Relaxed structures: ScInN2

In ScInN2 at 12 GPa, every In atom was replaced by Al or Ga. Each began in the structure of ScInN2, and the atoms and the lattice relaxed at 12 GPa within its symmetry.

ScAlN2 (R-3m), at 12 GPa, relaxed in PBEsol (ABINIT):
{"group": "R-3m", "cell": {"a": 2.983, "c": 14.451}, "sites": [["Al", "3b", 0, 0, 0.5], ["N", "6c", 0, 0, 0.2435], ["Sc", "3a", 0, 0, 0]]}

ScGaN2 (R-3m), at 12 GPa, relaxed in PBEsol (ABINIT):
{"group": "R-3m", "cell": {"a": 3.057, "c": 14.496}, "sites": [["Ga", "3b", 0, 0, 0.5], ["N", "6c", 0, 0, 0.2468], ["Sc", "3a", 0, 0, 0]]}
